Relaxed structures: ZnTe

Biaxial strain was applied to ZnTe in the (001) plane. Positive strain is tensile. The atoms and the rest of the lattice relaxed, so that the only stress is the imposed one.

ZnTe (F-43m), relaxed in r2SCAN+D3(BJ)+SOC (our DFT code):
{"group": "F-43m", "cell": {"a": 6.078}, "sites": [["Te", "4c", 0.25, 0.25, 0.25], ["Zn", "4a", 0, 0, 0]]}

ZnTe (F-43m), -0.5% biaxial strain in the (001) plane, relaxed in r2SCAN (our DFT code):
{"group": "I-4m2", "cell": {"a": 4.301, "c": 6.147}, "sites": [["Te", "2d", 0, 0.5, 0.75], ["Zn", "2a", 0, 0, 0]]}

ZnTe (F-43m), -0.5% biaxial strain in the (001) plane, relaxed in PBEsol (our DFT code):
{"group": "I-4m2", "cell": {"a": 4.268, "c": 6.1}, "sites": [["Te", "2d", 0, 0.5, 0.75], ["Zn", "2a", 0, 0, 0]]}

ZnTe (F-43m), -0.5% biaxial strain in the (001) plane, relaxed in LDA (GPAW):
{"group": "I-4m2", "cell": {"a": 4.206, "c": 6.012}, "sites": [["Te", "2d", 0, 0.5, 0.75], ["Zn", "2a", 0, 0, 0]]}

ZnTe (F-43m), -0.5% biaxial strain in the (001) plane, relaxed in mBEEF (VASP):
{"group": "I-4m2", "cell": {"a": 4.333, "c": 6.183}, "sites": [["Te", "2d", 0, 0.5, 0.75], ["Zn", "2a", 0, 0, 0]]}

ZnTe (F-43m), -0.5% biaxial strain in the (001) plane, relaxed in r2SCAN+D3(BJ)+SOC (our DFT code):
{"group": "I-4m2", "cell": {"a": 4.276, "c": 6.112}, "sites": [["Te", "2d", 0, 0.5, 0.75], ["Zn", "2a", 0, 0, 0]]}

ZnTe (F-43m), -1% biaxial strain in the (001) plane, relaxed in r2SCAN (our DFT code):
{"group": "I-4m2", "cell": {"a": 4.28, "c": 6.18}, "sites": [["Te", "2d", 0, 0.5, 0.75], ["Zn", "2a", 0, 0, 0]]}

ZnTe (F-43m), -1% biaxial strain in the (001) plane, relaxed in PBEsol (our DFT code):
{"group": "I-4m2", "cell": {"a": 4.246, "c": 6.133}, "sites": [["Te", "2d", 0, 0.5, 0.75], ["Zn", "2a", 0, 0, 0]]}

ZnTe (F-43m), -1% biaxial strain in the (001) plane, relaxed in LDA (GPAW):
{"group": "I-4m2", "cell": {"a": 4.185, "c": 6.045}, "sites": [["Te", "2d", 0, 0.5, 0.75], ["Zn", "2a", 0, 0, 0]]}

ZnTe (F-43m), -1% biaxial strain in the (001) plane, relaxed in mBEEF (VASP):
{"group": "I-4m2", "cell": {"a": 4.311, "c": 6.208}, "sites": [["Te", "2d", 0, 0.5, 0.75], ["Zn", "2a", 0, 0, 0]]}

ZnTe (F-43m), -1% biaxial strain in the (001) plane, relaxed in r2SCAN+D3(BJ)+SOC (our DFT code):
{"group": "I-4m2", "cell": {"a": 4.255, "c": 6.145}, "sites": [["Te", "2d", 0, 0.5, 0.75], ["Zn", "2a", 0, 0, 0]]}

ZnTe (F-43m), -1.5% biaxial strain in the (001) plane, relaxed in r2SCAN (our DFT code):
{"group": "I-4m2", "cell": {"a": 4.258, "c": 6.212}, "sites": [["Te", "2d", 0, 0.5, 0.75], ["Zn", "2a", 0, 0, 0]]}

ZnTe (F-43m), -1.5% biaxial strain in the (001) plane, relaxed in LDA (GPAW):
{"group": "I-4m2", "cell": {"a": 4.164, "c": 6.078}, "sites": [["Te", "2d", 0, 0.5, 0.75], ["Zn", "2a", 0, 0, 0]]}

ZnTe (F-43m), -1.5% biaxial strain in the (001) plane, relaxed in mBEEF (VASP):
{"group": "I-4m2", "cell": {"a": 4.289, "c": 6.235}, "sites": [["Te", "2d", 0, 0.5, 0.75], ["Zn", "2a", 0, 0, 0]]}

ZnTe (F-43m), -1.5% biaxial strain in the (001) plane, relaxed in r2SCAN+D3(BJ)+SOC (our DFT code):
{"group": "I-4m2", "cell": {"a": 4.233, "c": 6.178}, "sites": [["Te", "2d", 0, 0.5, 0.75], ["Zn", "2a", 0, 0, 0]]}

ZnTe (F-43m), -1.5% biaxial strain in the (001) plane, other dimensions held, relaxed in r2SCAN (our DFT code):
{"group": "I-4m2", "cell": {"a": 4.258, "c": 6.114}, "sites": [["Te", "2d", 0, 0.5, 0.75], ["Zn", "2a", 0, 0, 0]]}

ZnTe (F-43m), -1.5% biaxial strain in the (001) plane, other dimensions held, relaxed in PBEsol (our DFT code):
{"group": "I-4m2", "cell": {"a": 4.225, "c": 6.066}, "sites": [["Te", "2d", 0, 0.5, 0.75], ["Zn", "2a", 0, 0, 0]]}

ZnTe (F-43m), -1.5% biaxial strain in the (001) plane, other dimensions held, relaxed in LDA (GPAW):
{"group": "I-4m2", "cell": {"a": 4.164, "c": 5.978}, "sites": [["Te", "2d", 0, 0.5, 0.75], ["Zn", "2a", 0, 0, 0]]}

ZnTe (F-43m), -1.5% biaxial strain in the (001) plane, other dimensions held, relaxed in mBEEF (VASP):
{"group": "I-4m2", "cell": {"a": 4.289, "c": 6.158}, "sites": [["Te", "2d", 0, 0.5, 0.75], ["Zn", "2a", 0, 0, 0]]}

ZnTe (F-43m), -1.5% biaxial strain in the (001) plane, other dimensions held, relaxed in r2SCAN+D3(BJ)+SOC (our DFT code):
{"group": "I-4m2", "cell": {"a": 4.233, "c": 6.078}, "sites": [["Te", "2d", 0, 0.5, 0.75], ["Zn", "2a", 0, 0, 0]]}
